Crystal record: PtAl4Si (R-3m)

The starting structure is a calculated one, made by putting other elements into a structure from the Materials Project or the Crystallography Open Database and relaxing it with the learned potential PET-OMat.

The geometry is from r2SCAN (our DFT code, 500 eV cutoff) under symmetry constraints. Values from PBEsol (our DFT code) and the machine-learned potential MACE-MPA-0 follow a separate relaxation.

Computing times, on virtual CPUs of a shared AMD EPYC server
Method | k-points | One run
r2SCAN (our DFT code) | 11×11×11 | 53 s on 1 CPU
r2SCAN (VASP) | 11×11×11 | not given
PBEsol (our DFT code) | 11×11×11 | 39 s on 1 CPU
r2SCAN (our DFT code, second run) | 11×11×11 | 32 s on 1 CPU
HSE06 (our DFT code) | 10×10×10 | 56 s on 8 CPUs
MACE-MPA-0 | n/a | under 1 s on 1 CPU
One run is the wall time to compute the 6-atom cell from scratch, at fixed geometry with those k-points, plus any analysis of its bands, orbitals and charges, which differs between methods.

The density of states is a broadened average over interpolated bands, and can be 20% or more from the value at the Fermi level itself.

Formation energy (eV/atom): r2SCAN gives −0.493, PBEsol gives −0.451, MACE-MPA-0 gives −0.463
Volume per atom (Å³): r2SCAN gives 17.50, PBEsol gives 17.45, MACE-MPA-0 gives 17.52
Bulk modulus (GPa): PBEsol gives 105, MACE-MPA-0 gives 95
Density of states at E_F (states/eV per atom): r2SCAN gives 0.29, PBEsol gives 0.31
Highest phonon at Γ (cm⁻¹): PBEsol gives 318, MACE-MPA-0 gives 287

It has no band gap in r2SCAN. It has none in HSE06 either.

At 0 K, PBEsol finds no imaginary vibration at the zone centre.

The crystal is trigonal (R-3m). Its primitive cell in POSCAR format:
PtAl4Si
1.0
4.2264 0 0
-2.1132 -3.6602 0
0 2.4401 -6.7893
Al Si Pt
4 1 1
Direct
0.8789 0.7577 0.6366
0.1211 0.2423 0.3634
0.631 0.2621 0.8931
0.369 0.7379 0.1069
0.5 0 0.5
0 0 0